Relaxed structures: ZnIn2SiO6

In ZnIn2SiO6, one Zn atom in 4 was replaced by Ga or Cd. All runs used one cell of 40 atoms, in which the atoms and the lattice relaxed.

Ga substituting for Zn in ZnIn2SiO6 (R-3), 1 in 4, relaxed in r2SCAN (VASP):
{"group": "R-3", "cell": {"a": 10.554, "c": 12.916}, "sites": [["Ga", "3b", 0, 0, 0.5], ["In", "6c", 0, 0, 0.2317], ["In", "18f", 0.0038, 0.5011, 0.767], ["O", "18f", 0.0178, 0.3721, 0.9205], ["O", "18f", 0.0232, 0.8746, 0.9186], ["O", "18f", 0.0244, 0.8139, 0.2487], ["O", "18f", 0.034, 0.176, 0.415], ["Si", "3a", 0, 0, 0], ["Si", "9e", 0, 0.5, 0], ["Zn", "9d", 0, 0.5, 0.5]]}

Ga substituting for Zn in ZnIn2SiO6 (R-3), 1 in 4, relaxed in PBEsol (VASP):
{"group": "R-3", "cell": {"a": 10.559, "c": 12.921}, "sites": [["Ga", "3b", 0, 0, 0.5], ["In", "6c", 0, 0, 0.2305], ["In", "18f", 0.0037, 0.5011, 0.7678], ["O", "18f", 0.0178, 0.3718, 0.9202], ["O", "18f", 0.023, 0.8742, 0.9184], ["O", "18f", 0.024, 0.8141, 0.2485], ["O", "18f", 0.0339, 0.1764, 0.4152], ["Si", "3a", 0, 0, 0], ["Si", "9e", 0, 0.5, 0], ["Zn", "9d", 0, 0.5, 0.5]]}

Cd substituting for Zn in ZnIn2SiO6 (R-3), 1 in 4, relaxed in r2SCAN (VASP):
{"group": "R-3", "cell": {"a": 10.635, "c": 13.082}, "sites": [["Cd", "3b", 0, 0, 0.5], ["In", "6c", 0, 0, 0.2274], ["In", "18f", 0.005, 0.5022, 0.774], ["O", "18f", 0.0141, 0.6422, 0.9149], ["O", "18f", 0.0195, 0.2023, 0.2524], ["O", "18f", 0.0203, 0.1466, 0.9189], ["O", "18f", 0.0351, 0.8405, 0.411], ["Si", "3a", 0, 0, 0], ["Si", "9e", 0, 0.5, 0], ["Zn", "9d", 0, 0.5, 0.5]]}

Cd substituting for Zn in ZnIn2SiO6 (R-3), 1 in 4, relaxed in PBEsol (VASP):
{"group": "R-3", "cell": {"a": 10.636, "c": 13.087}, "sites": [["Cd", "3b", 0, 0, 0.5], ["In", "6c", 0, 0, 0.2268], ["In", "18f", 0.0049, 0.502, 0.7747], ["O", "18f", 0.0144, 0.6426, 0.9148], ["O", "18f", 0.0192, 0.2021, 0.2522], ["O", "18f", 0.0202, 0.1469, 0.9187], ["O", "18f", 0.0348, 0.8406, 0.4113], ["Si", "3a", 0, 0, 0], ["Si", "9e", 0, 0.5, 0], ["Zn", "9d", 0, 0.5, 0.5]]}
